Relaxed structures: MgCu2SiSe4

In MgCu2SiSe4, one Mg atom in 8 was replaced by Ca or Fe. All runs used one cell of 64 atoms, in which the atoms and the lattice relaxed.

Ca substituting for Mg in MgCu2SiSe4 (Pmn21), 1 in 8, relaxed in HSE06:
64
Lattice="-8.055 -6.8325 -6.5369 8.055 6.8364 -6.5409 8.055 -6.8325 -6.5369" pbc="T T T"
Cu 5.982 -5.607 -16.369
Si 4.02 -9.044 -16.289
Se 4.021 -4.369 -15.596
Se 5.867 -7.938 -15.511
Se 8.055 -4.949 -15.277
Si 0 -11.435 -13.054
Cu 2.009 -8.054 -13.078
Cu 6.05 -8.052 -13.084
Cu 1.974 -1.216 -13.07
Cu 14.136 -1.216 -13.07
Si 8.055 -4.695 -13.022
Si 0 -4.621 -13.014
Mg 4.029 -4.468 -12.994
Cu 6.045 -1.22 -13.038
Cu 10.065 -1.22 -13.038
Se 0 -9.262 -12.403
Se 8.055 -2.469 -12.407
Se 0 -2.447 -12.31
Se 1.853 -5.73 -12.236
Se 6.188 -5.742 -12.21
Se 4.04 -8.919 -12.031
Se 4.01 -2.091 -12.041
Se 12.1 -2.091 -12.041
Cu -2.058 -5.551 -9.828
Cu 2.058 -5.551 -9.828
Cu 6.026 -5.63 -9.785
Mg 8.055 -2.354 -9.766
Si 4.035 -2.211 -9.752
Cu 2.073 1.226 -9.832
Cu 6.007 1.228 -9.794
Cu 10.103 1.228 -9.794
Si 4.12 -9.016 -9.736
Mg 0 -2.373 -9.708
Ca 0 -9.105 -9.545
Se -4.049 -4.383 -9.054
Se 4.049 -4.383 -9.054
Se 4.034 2.464 -9.059
Se 5.992 -7.962 -8.967
Se 2.188 -1.106 -8.974
Se 5.883 -1.101 -8.979
Se 10.227 -1.101 -8.979
Se -2.406 -7.806 -8.886
Se 2.406 -7.806 -8.886
Se 0 -4.776 -8.785
Se 8.055 -4.733 -8.806
Se 8.055 2.047 -8.764
Si 0 -4.631 -6.492
Mg -4.023 -4.465 -6.453
Mg 4.023 -4.465 -6.453
Cu 2.005 -1.219 -6.547
Cu 6.046 -1.221 -6.541
Mg 4.026 2.365 -6.457
Se 0 -2.444 -5.839
Se -6.209 -5.716 -5.715
Se -1.847 -5.724 -5.683
Se 1.847 -5.724 -5.683
Se 6.209 -5.716 -5.715
Se 1.867 1.091 -5.673
Se 6.202 1.103 -5.699
Se 4.015 -2.087 -5.494
Mg 0 -2.447 -3.247
Si 3.935 -2.184 -3.199
Cu 2.029 1.202 -3.248
Se 2.063 -1.13 -2.43

Ca substituting for Mg in MgCu2SiSe4 (Pmn21), 1 in 8, relaxed in PBEsol:
64
Lattice="-8 -6.719 -6.4492 8 6.7352 -6.4661 8 -6.719 -6.4492" pbc="T T T"
Cu 5.925 -5.497 -16.169
Si 3.978 -8.881 -16.076
Se 3.989 -4.333 -15.422
Se 5.823 -7.759 -15.289
Se 8 -4.971 -15.124
Cu 1.959 -7.936 -12.894
Cu 6.002 -7.915 -12.92
Si 8 -4.643 -12.867
Cu 1.965 -1.194 -12.907
Cu 6.01 -1.189 -12.912
Cu 9.99 -1.189 -12.912
Cu 14.035 -1.194 -12.907
Si 0 -11.227 -12.846
Si 0 -4.532 -12.848
Mg 4.003 -4.39 -12.825
Se 8 -2.375 -12.317
Se 0 -2.336 -12.17
Se 0 -9.059 -12.13
Se 1.851 -5.662 -12.067
Se 6.134 -5.68 -12.017
Se 4.003 -8.723 -11.922
Se 3.993 -1.994 -11.929
Se 12.006 -1.994 -11.929
Cu -2.038 -5.437 -9.72
Cu 2.038 -5.437 -9.721
Mg 8 -2.28 -9.673
Cu 2.075 1.222 -9.72
Cu 5.97 1.217 -9.676
Cu 10.03 1.217 -9.676
Si 4.097 -8.857 -9.617
Cu 6 -5.525 -9.644
Mg 0 -2.31 -9.572
Si 4.022 -2.162 -9.627
Ca 0 -8.987 -9.24
Se -4.025 -4.358 -8.967
Se 4.025 -4.358 -8.967
Se 4.011 2.386 -8.973
Se 5.967 -7.791 -8.82
Se -2.386 -7.626 -8.769
Se 2.386 -7.626 -8.769
Se 2.177 -1.04 -8.84
Se 5.866 -1.04 -8.824
Se 10.134 -1.04 -8.824
Se 0 -4.736 -8.714
Se 8 -4.653 -8.704
Se 8 1.983 -8.695
Cu 1.998 -1.196 -6.471
Si 0 -4.557 -6.41
Mg -3.995 -4.402 -6.37
Mg 3.995 -4.402 -6.37
Cu 6.041 -1.217 -6.445
Mg 3.997 2.329 -6.376
Se 0 -2.342 -5.801
Se -6.154 -5.661 -5.615
Se -1.842 -5.669 -5.582
Se 1.842 -5.669 -5.582
Se 6.154 -5.661 -5.615
Se 1.866 1.039 -5.568
Se 6.149 1.057 -5.618
Se 3.997 -2.004 -5.473
Mg 0 -2.404 -3.22
Si 3.903 -2.138 -3.167
Cu 2 1.194 -3.195
Se 2.033 -1.072 -2.371

Ca substituting for Mg in MgCu2SiSe4 (Pmn21), 1 in 8, relaxed in r2SCAN:
64
Lattice="-8.027 -6.7793 -6.5038 8.027 6.7871 -6.5119 8.027 -6.7793 -6.5038" pbc="T T T"
Cu 5.958 -5.566 -16.291
Si 4.001 -8.971 -16.21
Se 4.005 -4.361 -15.531
Se 5.848 -7.86 -15.419
Se 8.027 -4.938 -15.227
Si 0 -11.339 -12.974
Cu 1.989 -7.992 -13.008
Cu 6.024 -7.983 -13.021
Si 8.027 -4.666 -12.967
Si 0 -4.58 -12.953
Cu 1.97 -1.2 -13.009
Cu 6.024 -1.199 -12.989
Cu 10.03 -1.199 -12.989
Cu 14.084 -1.2 -13.009
Mg 4.015 -4.441 -12.935
Se 8.027 -2.416 -12.376
Se 0 -9.163 -12.301
Se 0 -2.393 -12.259
Se 1.854 -5.698 -12.164
Se 6.161 -5.711 -12.132
Se 4.023 -8.835 -11.995
Se 3.999 -2.055 -12.003
Se 12.055 -2.055 -12.003
Cu -2.047 -5.509 -9.788
Cu 2.047 -5.509 -9.788
Cu 2.069 1.213 -9.787
Si 4.111 -8.945 -9.692
Cu 6.015 -5.587 -9.734
Mg 0 -2.341 -9.664
Mg 8.027 -2.315 -9.737
Si 4.026 -2.191 -9.706
Cu 5.99 1.214 -9.749
Cu 10.064 1.214 -9.749
Ca 0 -9.023 -9.433
Se -4.038 -4.376 -9.024
Se 4.038 -4.376 -9.024
Se 4.021 2.418 -9.028
Se 5.982 -7.884 -8.906
Se 2.179 -1.081 -8.915
Se 5.873 -1.076 -8.913
Se 10.181 -1.076 -8.913
Se -2.404 -7.722 -8.831
Se 2.404 -7.722 -8.831
Se 0 -4.753 -8.763
Se 8.027 -4.692 -8.771
Se 8.027 2.021 -8.743
Si 0 -4.595 -6.462
Cu 2.003 -1.203 -6.518
Cu 6.038 -1.213 -6.504
Mg -4.011 -4.442 -6.427
Mg 4.011 -4.442 -6.427
Mg 4.012 2.338 -6.431
Se 0 -2.393 -5.826
Se -6.179 -5.69 -5.669
Se 6.179 -5.69 -5.669
Se 6.173 1.081 -5.661
Se -1.847 -5.695 -5.637
Se 1.847 -5.695 -5.637
Se 1.866 1.068 -5.628
Se 4.004 -2.056 -5.491
Mg 0 -2.42 -3.241
Si 3.916 -2.166 -3.188
Cu 2.012 1.192 -3.23
Se 2.045 -1.104 -2.402

Fe substituting for Mg in MgCu2SiSe4 (Pmn21), 1 in 8, spin-polarized, relaxed in HSE06:
64
Lattice="-7.9696 -6.826 -6.5291 7.9696 6.8333 -6.5367 7.9696 -6.826 -6.5291" pbc="T T T"
Si 3.988 -9.03 -16.272
Cu 5.968 -5.599 -16.315
Se 3.982 -4.385 -15.584
Se 5.829 -7.917 -15.48
Se 7.97 -4.655 -15.31
Cu 6.003 -8.036 -13.056
Cu 1.973 -1.204 -13.065
Cu 6.011 -1.208 -13.085
Cu 9.928 -1.208 -13.085
Cu 13.967 -1.204 -13.065
Si 0 -11.435 -12.977
Cu 1.954 -8.039 -13.05
Si 0 -4.612 -13.009
Si 7.97 -4.595 -13.01
Mg 3.985 -4.446 -12.988
Se 0 -2.434 -12.322
Se 7.97 -2.429 -12.299
Se 0 -9.261 -12.245
Se 1.84 -5.719 -12.218
Se 6.134 -5.716 -12.221
Se 3.982 -8.913 -12.03
Se 3.992 -2.074 -12.031
Se 11.948 -2.074 -12.031
Cu -2.005 -5.636 -9.789
Cu 2.005 -5.636 -9.789
Cu 5.956 -5.602 -9.794
Cu 2.001 1.227 -9.786
Cu 5.959 1.209 -9.803
Cu 9.98 1.209 -9.803
Fe 0 -9.203 -9.719
Si -3.968 -9.046 -9.745
Si 3.968 -9.046 -9.745
Mg 0 -2.367 -9.726
Mg 7.97 -2.371 -9.711
Si 3.982 -2.204 -9.743
Se -3.975 -4.384 -9.055
Se 3.975 -4.384 -9.055
Se 3.988 2.441 -9.054
Se -2.086 -7.97 -8.978
Se 2.086 -7.97 -8.978
Se 2.141 -1.091 -8.951
Se 5.799 -7.919 -8.949
Se 5.823 -1.101 -8.943
Se 10.116 -1.101 -8.943
Se 0 -4.732 -8.759
Se 7.97 2.1 -8.769
Se 7.97 -4.732 -8.739
Si 0 -4.615 -6.473
Mg -3.987 -4.456 -6.458
Mg 3.987 -4.456 -6.458
Cu 1.967 -1.21 -6.527
Cu 6.016 -1.213 -6.521
Mg 3.985 2.38 -6.459
Se 0 -2.44 -5.773
Se -6.13 -5.726 -5.675
Se -1.84 -5.73 -5.69
Se 1.84 -5.73 -5.69
Se 6.13 -5.726 -5.675
Se 1.835 1.11 -5.692
Se 6.13 1.107 -5.689
Se 3.988 -2.087 -5.501
Cu 2.013 1.224 -3.265
Mg 0 -2.355 -3.175
Se 2.17 -1.093 -2.42

Fe substituting for Mg in MgCu2SiSe4 (Pmn21), 1 in 8, spin-polarized, relaxed in PBEsol:
64
Lattice="-7.8982 -6.7139 -6.4578 7.8982 6.7197 -6.4639 7.8982 -6.7139 -6.4578" pbc="T T T"
Si 3.954 -8.875 -16.092
Cu 5.93 -5.496 -16.13
Se 3.948 -4.368 -15.431
Se 5.791 -7.744 -15.276
Se 7.898 -4.543 -15.213
Cu 5.966 -1.191 -12.968
Cu 9.83 -1.191 -12.968
Cu 1.91 -7.923 -12.905
Cu 5.944 -7.911 -12.91
Si 0 -4.546 -12.865
Si 7.898 -4.519 -12.883
Cu 1.958 -1.191 -12.931
Cu 13.839 -1.191 -12.931
Si 0 -11.248 -12.819
Mg 3.948 -4.374 -12.844
Se 0 -2.343 -12.213
Se 7.898 -2.34 -12.177
Se 1.834 -5.666 -12.053
Se 6.07 -5.657 -12.064
Se 0 -9.063 -12.05
Se 3.934 -8.721 -11.931
Se 3.964 -1.987 -11.936
Se 11.832 -1.987 -11.936
Cu -1.978 -5.568 -9.677
Cu 1.978 -5.568 -9.677
Cu 5.901 -5.498 -9.696
Cu 1.968 1.218 -9.672
Cu 5.907 1.185 -9.699
Cu 9.89 1.185 -9.699
Fe 0 -9.048 -9.623
Si -3.902 -8.89 -9.633
Si 3.902 -8.89 -9.633
Mg 0 -2.315 -9.624
Mg 7.898 -2.347 -9.603
Si 3.944 -2.161 -9.634
Se -3.928 -4.37 -8.98
Se 3.928 -4.37 -8.98
Se 3.95 2.346 -8.973
Se -1.977 -7.839 -8.876
Se 1.977 -7.839 -8.876
Se 5.735 -7.744 -8.826
Se 5.789 -1.055 -8.81
Se 10.007 -1.055 -8.81
Se 2.107 -1.03 -8.818
Se 0 -4.687 -8.693
Se 7.898 -4.713 -8.666
Se 7.898 2.027 -8.71
Cu 1.955 -1.197 -6.452
Si 0 -4.539 -6.395
Mg -3.956 -4.388 -6.388
Mg 3.956 -4.388 -6.388
Cu 5.988 -1.209 -6.447
Mg 3.95 2.34 -6.386
Se 0 -2.344 -5.717
Se -6.064 -5.673 -5.58
Se -1.837 -5.674 -5.603
Se 1.837 -5.674 -5.603
Se 6.064 -5.673 -5.58
Se 6.064 1.047 -5.595
Se 1.828 1.057 -5.606
Se 3.964 -2.007 -5.473
Cu 1.997 1.216 -3.238
Mg 0 -2.29 -3.122
Se 2.164 -1.03 -2.368

Fe substituting for Mg in MgCu2SiSe4 (Pmn21), 1 in 8, spin-polarized, relaxed in r2SCAN:
64
Lattice="-7.9349 -6.7686 -6.5018 7.9349 6.7777 -6.5113 7.9349 -6.7686 -6.5018" pbc="T T T"
Si 3.972 -8.951 -16.206
Cu 5.954 -5.548 -16.245
Se 3.965 -4.377 -15.529
Se 5.812 -7.829 -15.398
Se 7.935 -4.6 -15.275
Cu 1.937 -7.974 -12.996
Cu 5.974 -7.964 -13.003
Si 0 -4.574 -12.957
Si 7.935 -4.554 -12.96
Cu 1.967 -1.188 -13.015
Cu 5.987 -1.192 -13.048
Cu 9.883 -1.192 -13.048
Cu 13.903 -1.188 -13.015
Si 0 -11.334 -12.917
Mg 3.967 -4.414 -12.939
Se 0 -2.382 -12.281
Se 7.935 -2.378 -12.255
Se 0 -9.151 -12.173
Se 1.839 -5.687 -12.15
Se 6.101 -5.682 -12.154
Se 3.962 -8.821 -11.998
Se 3.978 -2.036 -12.001
Se 11.892 -2.036 -12.001
Cu 5.932 -5.555 -9.756
Cu 5.936 1.194 -9.767
Cu 9.933 1.194 -9.767
Fe 0 -9.121 -9.686
Si -3.942 -8.968 -9.703
Si 3.942 -8.968 -9.703
Cu -1.991 -5.609 -9.748
Cu 1.991 -5.609 -9.748
Mg 0 -2.334 -9.691
Mg 7.935 -2.346 -9.675
Si 3.963 -2.182 -9.704
Cu 1.981 1.221 -9.743
Se -3.951 -4.378 -9.028
Se 3.951 -4.378 -9.028
Se 3.97 2.392 -9.027
Se -2.042 -7.904 -8.934
Se 2.042 -7.904 -8.934
Se 5.774 -7.833 -8.894
Se 2.123 -1.061 -8.896
Se 5.807 -1.078 -8.887
Se 10.063 -1.078 -8.887
Se 7.935 2.071 -8.753
Se 0 -4.704 -8.74
Se 7.935 -4.71 -8.716
Cu 1.961 -1.196 -6.501
Cu 5.998 -1.205 -6.494
Si 0 -4.576 -6.446
Mg -3.972 -4.426 -6.436
Mg 3.972 -4.426 -6.436
Mg 3.968 2.354 -6.438
Se 0 -2.389 -5.754
Se -1.84 -5.698 -5.652
Se 1.84 -5.698 -5.652
Se 1.834 1.087 -5.652
Se -6.096 -5.693 -5.631
Se 6.096 -5.693 -5.631
Se 6.096 1.082 -5.648
Se 3.973 -2.052 -5.496
Cu 2.003 1.214 -3.254
Mg 0 -2.319 -3.16
Se 2.161 -1.065 -2.393
